TaAuGa2 (P4/mmm)

This crystal was derived from TaCuGa2 (P4/mmm) by replacing Cu by Au.

Method
We optimised the atoms and lattice with plane-wave r2SCAN in VASP, keeping the symmetry. For comparison we relaxed it with the hybrid HSE06 (VASP), PBEsol (GPAW) and the machine-learned potential PET-OMat-S.

Computing times, on virtual CPUs of a shared Intel Xeon server
Method | k-points | One run
r2SCAN (VASP) | 9×9×10 | not given
r2SCAN (GPAW) | 9×9×10 | 2.1 min on 2 CPUs
PBEsol (GPAW) | 9×9×10 | 53 s on 2 CPUs
MS2 (VASP) | 9×9×10 | not given
TM (VASP) | 9×9×10 | not given
HSE12 (VASP) | 8×8×8 | not given
HSE06 (VASP) | 8×8×8 | not given
PET-OMat-S | n/a | under 1 s on 1 CPU
One run is the wall time to compute the 4-atom cell from scratch, at fixed geometry with those k-points, plus any analysis of its bands, orbitals and charges, which differs between methods. HSE12 (VASP) takes its exact exchange from every second k-point along each axis. HSE06 (VASP) takes its exact exchange from every second k-point along each axis.

The Fermi velocity is from interpolated bands, which at times puts it 10 to 20% too low. HSE06 tends to make a metal's bands too wide and its moments too large, so a GGA is often nearer to measurement. The density of states is a broadened average over interpolated bands, and can be 20% or more from the value at the Fermi level itself.

Structure
The crystal is tetragonal (P4/mmm). Its primitive cell in fractional coordinates:
a, b, c = 4.144, 4.144, 3.768 Å; α, β, γ = 90°, 90°, 90°
Au 0.5 0.5 0
Ga 0 0.5 0.5
Ga 0.5 0 0.5
Ta 0 0 0

Properties
Property | r2SCAN | HSE06 | PBEsol | PET-OMat-S
Formation energy (eV/atom) | −0.158 | −0.193 | −0.211 | −0.157
Volume per atom (Å³) | 16.17 | 16.21 | 16.06 | 16.61
Bulk modulus (GPa) | 159 | n/a | 164 | 141
Density of states at E_F (states/eV per atom) | 0.29 | 0.23 | 0.36 | n/a
Shear modulus (GPa) | 46 | n/a | 49 | 40
Debye temperature from elasticity (K) | 248 | n/a | 254 | 230
Highest phonon at Γ (cm⁻¹) | n/a | n/a | 209 | 194
Mean Fermi velocity (10⁵ m/s) | 6.0 | 7.4 | 5.1 | n/a

It has no band gap in r2SCAN. It has none in HSE12 or HSE06 either.

Stability
At 0 K, PBEsol finds no imaginary vibration at the zone centre.